GaAl3C3 (P63/mmc)

The starting structure is that of ScAl3C3 (P6_3/mmc), with Sc replaced by Ga.

Method
Structure relaxed by PBE in the program VASP. Also run on that structure: the hybrid HSE06@PBE (GPAW). Relaxed separately: the machine-learned potential PET-OMat-S.

Computing times, on virtual CPUs of a shared server
Method | k-points | One run
PBE (VASP) | 12×12×2 | not given
HSE06@PBE (GPAW) | 7×7×1 | 2 min on 2 CPUs
PET-OMat-S | n/a | under 1 s on 1 CPU
One run is the wall time to compute the 14-atom cell from scratch, at fixed geometry with those k-points, plus any analysis of its bands, orbitals and charges, which differs between methods.

A machine-learned potential finds that this structure, once disturbed, distorts and gains at least 132 meV per atom. The HSE06@PBE k-mesh misses a band edge, which was reached by a step of 0.37 eV along the PBE bands. The formation energy's elemental references include diamond-cubic C.

Structure
The crystal is hexagonal (P63/mmc). Its primitive cell in fractional coordinates:
a, b, c = 3.329, 3.329, 16.532 Å; α, β, γ = 90°, 90°, 120°
C 0.3333 0.6667 0.25
C 0.6667 0.3333 0.75
C 0.6667 0.3333 0.415
C 0.3333 0.6667 0.915
C 0.6667 0.3333 0.085
C 0.3333 0.6667 0.585
Al 0.3333 0.6667 0.3738
Al 0.6667 0.3333 0.6262
Al 0.6667 0.3333 0.8738
Al 0.3333 0.6667 0.75
Al 0.3333 0.6667 0.1262
Al 0.6667 0.3333 0.25
Ga 0 0 0
Ga 0 0 0.5

Properties
Property | PBE | HSE06@PBE | PET-OMat-S
Band gap (eV) | 0.37 | 1.01 | n/a
Formation energy (eV/atom) | 0.136 | n/a | 0.153
Volume per atom (Å³) | 11.33 | n/a | 11.30
Harmonic-mean electron mass (m_e) | 0.292 | n/a | n/a

In PBE the gap is indirect; the valence edge is mainly C p; the conduction edge is mainly Ga s and Al p.

Stability
At 0 K, PET-OMat-S finds it unstable against strain. In PBE it is unstable against its elements.